Relaxed structures: Sr2TiSnO6

In Sr2TiSnO6, every Sr atom was replaced by Ca or Pb. Each began in the structure of Sr2TiSnO6, and the atoms and the lattice relaxed within its symmetry.

Ca2TiSnO6 (P4/mmm), held on the lattice of Sr2TiSnO6, relaxed in PBEsol (Quantum ESPRESSO):
{"group": "P4/mmm", "cell": {"a": 3.986, "c": 7.932}, "sites": [["Ca", "2h", 0.5, 0.5, 0.2342], ["O", "2e", 0, 0.5, 0.5], ["O", "2f", 0, 0.5, 0], ["O", "2g", 0, 0, 0.2398], ["Sn", "1b", 0, 0, 0.5], ["Ti", "1a", 0, 0, 0]]}
